Crystal record: CuVGe2O6 (R3)

CuVGe2O6 was derived from CuCrGe2O6 (R3; itself made from MnTiO3 by substitution) by replacing Cr by V.

How was it computed?
Structure relaxed by PBE in the program VASP. Relaxed separately: the machine-learned potential PET-OMat-S.

Computing times, on virtual CPUs of a shared server
Method | k-points | One run
PBE (VASP) | 8×8×8 | 3.1 min on 8 CPUs
PET-OMat-S | n/a | under 1 s on 1 CPU
One run is the wall time to compute the 10-atom cell from scratch, at fixed geometry with those k-points, plus any analysis of its bands, orbitals and charges, which differs between methods.

The density of states is a broadened average over interpolated bands, and can be 20% or more from the value at the Fermi level itself. PBE often misses the gap of magnetic compounds like this one. The spins were started parallel, and another order may lie lower.

Where are the atoms?
The crystal is trigonal (R3). Its primitive cell in JSON:
{"lattice_angstrom": [[2.5139, -1.4514, -4.716], [-2.5139, -1.4514, -4.716], [0.0, 2.9028, -4.716]], "species": ["O", "O", "O", "O", "O", "O", "V", "Cu", "Ge", "Ge"], "fractional": [[0.7696, 0.4414, 0.0782], [0.4414, 0.0782, 0.7696], [0.0782, 0.7696, 0.4414], [0.2053, 0.5639, 0.9754], [0.9754, 0.2053, 0.5639], [0.5639, 0.9754, 0.2053], [0.3532, 0.3532, 0.3532], [0.6135, 0.6135, 0.6135], [0.8441, 0.8441, 0.8441], [0.1554, 0.1554, 0.1554]]}

What does the calculation predict?
Property | PBE | PET-OMat-S
Formation energy (eV/atom) | −1.489 | n/a
Spin moment per atom (μB) | 0.20 | n/a
Volume per atom (Å³) | 10.32 | 10.40
Bulk modulus (GPa) | n/a | 175
Density of states at E_F (states/eV per atom) | 0.57 | n/a

It has no band gap in PBE, and the states at the Fermi level are mainly V d.

What is known of its stability?
At 0 K, PET-OMat-S finds no imaginary vibration in a supercell of 80 atoms.